Relaxed structures: La5Ir2Sn

One point defect at a time was put into La5Ir2Sn: La vacancy (3-fold site); Sn interstitial. The perfect cell has 32 atoms. Its lattice was held, and the atoms relaxed.

La5Ir2Sn (Fmmm), relaxed in r2SCAN:
{"group": "Fmmm", "cell": {"a": 11.502, "b": 11.502, "c": 14.178}, "sites": [["Ir", "8g", 0.1411, 0, 0], ["Ir", "8h", 0, 0.1413, 0.5], ["La", "8e", 0.25, 0.25, 0], ["La", "16m", 0, 0.1606, 0.1324], ["La", "16n", 0.1607, 0, 0.3676], ["Sn", "8f", 0.25, 0.25, 0.25]]}

La5Ir2Sn (Fmmm), relaxed in PBEsol:
{"group": "Fmmm", "cell": {"a": 11.324, "b": 11.324, "c": 13.894}, "sites": [["Ir", "8g", 0.1377, 0, 0], ["Ir", "8h", 0, 0.1378, 0.5], ["La", "8e", 0.25, 0.25, 0], ["La", "16m", 0, 0.1616, 0.1342], ["La", "16n", 0.1615, 0, 0.3658], ["Sn", "8f", 0.25, 0.25, 0.25]]}

A neutral La vacancy (3-fold site) in La5Ir2Sn (Fmmm), 32-atom cell, relaxed in r2SCAN:
31
Lattice="4.0667 4.0667 -7.0889 4.0667 4.0667 7.0889 8.1334 -8.1334 0" pbc="T T T"
La 5.374 1.308 -5.166
Sn 8.161 0.092 -3.55
Sn 4.159 4.094 -3.55
La 9.459 -2.741 -2.403
La 5.453 -1.277 -1.887
La 2.79 1.387 -1.887
La 13.564 -1.451 -1.822
La 10.749 1.363 -1.822
La 6.791 2.725 -1.657
Ir 9.161 -5.149 -0.315
Ir 7.051 -3.039 -0.315
Ir 11.234 -0.966 -0.282
La 8.033 -7.976 0.049
La 4.224 -4.167 0.049
Ir 2.918 -1.149 0.036
Ir 5.138 1.071 0.004
Ir 13.484 1.284 0.14
Ir 9.3 2.935 0.125
Ir 7.002 5.233 0.125
La 11.414 -3.733 0.381
La 8.467 -0.786 0.381
La 7.246 -4.954 1.819
La 5.303 -1.25 1.805
La 2.816 1.237 1.805
La 6.681 2.614 1.818
La 13.559 -1.359 1.896
La 10.841 1.359 1.896
Sn 8.03 -0.002 3.6
Sn 4.065 3.963 3.6
La 10.758 -1.442 4.94
La 5.398 1.331 5.376

A neutral La vacancy (3-fold site) in La5Ir2Sn (Fmmm), 32-atom cell, relaxed in PBEsol:
31
Lattice="4.0037 4.0037 -6.9471 4.0037 4.0037 6.9471 8.0075 -8.0075 0" pbc="T T T"
La 5.301 1.297 -5.043
Sn 8.043 0.066 -3.467
Sn 4.069 4.039 -3.467
La 9.294 -2.717 -2.279
La 5.355 -1.244 -1.883
La 2.76 1.351 -1.883
La 13.364 -1.398 -1.815
La 10.613 1.353 -1.815
La 6.674 2.671 -1.678
Ir 9.006 -5.082 -0.288
Ir 6.929 -3.005 -0.288
Ir 11.064 -0.947 -0.249
La 7.974 -7.906 0.045
La 4.106 -4.037 0.045
Ir 2.879 -1.125 0.029
Ir 5.044 1.04 0.007
Ir 13.231 1.219 0.103
Ir 9.116 2.904 0.098
Ir 6.908 5.113 0.098
La 11.327 -3.703 0.355
La 8.308 -0.684 0.355
La 7.064 -4.947 1.82
La 5.256 -1.23 1.809
La 2.773 1.252 1.809
La 6.614 2.61 1.801
La 13.35 -1.322 1.874
La 10.689 1.339 1.874
Sn 7.929 0.022 3.529
Sn 4.026 3.925 3.529
La 10.582 -1.429 4.871
La 5.28 1.276 5.191

A neutral Sn interstitial in La5Ir2Sn (Fmmm), 32-atom cell, relaxed in r2SCAN:
33
Lattice="4.0667 4.0667 -7.0889 4.0667 4.0667 7.0889 8.1334 -8.1334 0" pbc="T T T"
La 8.074 -0.036 -6.986
La 5.352 1.408 -5.165
La 10.707 -1.442 -5.063
Sn 4.304 4.013 -3.59
Sn 7.985 0.034 -3.445
Ir 11.477 -1.949 -2.37
La 10.843 1.314 -1.956
La 9.003 -2.904 -1.838
La 5.307 -1.404 -1.81
La 2.944 1.323 -1.819
La 6.955 2.818 -1.802
La 13.923 -1.092 -1.718
La 12.281 -3.983 -0.179
Ir 2.955 -1.072 0.014
La 0.285 0.159 0.024
Ir 9.227 3.024 0.029
Ir 9.303 -5.222 0.089
Ir 5.235 1.115 0.081
Ir 13.161 1.12 0.113
Ir 7.052 5.218 0.125
Ir 6.863 -2.923 0.17
Sn 11.046 -1.025 0.171
La 7.844 0.038 0.169
La 9.266 -3.013 2.004
La 5.238 -1.347 2.023
La 13.73 -1.267 2.036
La 2.88 1.45 1.969
La 10.637 1.569 1.968
La 6.802 2.875 1.982
Sn 12.299 -3.912 3.547
Sn 8.118 -0.04 3.579
La 5.441 1.357 5.225
La 10.743 -1.396 5.333

A neutral Sn interstitial in La5Ir2Sn (Fmmm), 32-atom cell, relaxed in PBEsol:
33
Lattice="4.0037 4.0037 -6.9471 4.0037 4.0037 6.9471 8.0075 -8.0075 0" pbc="T T T"
La 7.955 0.018 -6.814
La 10.537 -1.427 -5.027
La 5.296 1.408 -5.005
Sn 4.21 4.013 -3.495
Sn 7.928 0.036 -3.36
Ir 11.219 -1.8 -2.33
La 10.704 1.33 -1.881
La 8.835 -2.899 -1.84
La 5.24 -1.361 -1.809
La 2.845 1.301 -1.835
La 6.821 2.765 -1.793
La 13.71 -1.142 -1.716
La 12.058 -3.955 -0.157
Ir 2.938 -1.038 0.022
La 0.22 0.108 0.001
Ir 9.078 3.009 0.05
Ir 9.129 -5.134 0.062
La 7.774 0.034 0.124
Ir 5.136 1.093 0.065
Ir 12.953 1.055 0.103
Ir 6.991 5.126 0.139
Ir 6.766 -2.896 0.17
Sn 10.881 -1.022 0.235
La 2.824 1.4 1.918
La 9.106 -2.983 2.026
La 5.202 -1.297 2.014
La 13.526 -1.266 2.029
La 10.497 1.561 1.982
La 6.718 2.807 1.962
Sn 12.104 -3.875 3.449
Sn 8.004 -0.025 3.502
La 5.365 1.333 5.102
La 10.569 -1.386 5.163
